Relaxed structures: ZnNi5

The crystal structure of ZnNi5 was changed from Cmmm to P6/mmm, R32 or P-62m. The composition was held, and the atoms and the lattice relaxed within each structure's symmetry.

ZnNi5 (Cmmm), spin-polarized, relaxed in r2SCAN:
{"group": "Cmmm", "cell": {"a": 3.518, "b": 10.538, "c": 3.508}, "sites": [["Ni", "2c", 0, 0.5, 0.5], ["Ni", "4i", 0, 0.3308, 0], ["Ni", "4j", 0, 0.1693, 0.5], ["Zn", "2a", 0, 0, 0]]}

ZnNi5 (P6/mmm), spin-polarized, unstable to distortion according to a learned potential, relaxed in PBEsol:
{"group": "P6/mmm", "cell": {"a": 4.534, "c": 3.992}, "sites": [["Ni", "2c", "1/3", "2/3", 0], ["Ni", "3g", 0, 0.5, 0.5], ["Zn", "1a", 0, 0, 0]]}

ZnNi5 (R32), spin-polarized, relaxed in PBEsol:
{"group": "R32", "cell": {"a": 4.282, "c": 12.155}, "sites": [["Ni", "6c", 0, 0, 0.3319], ["Ni", "9e", 0, 0.6704, 0.5], ["Zn", "3a", 0, 0, 0]]}
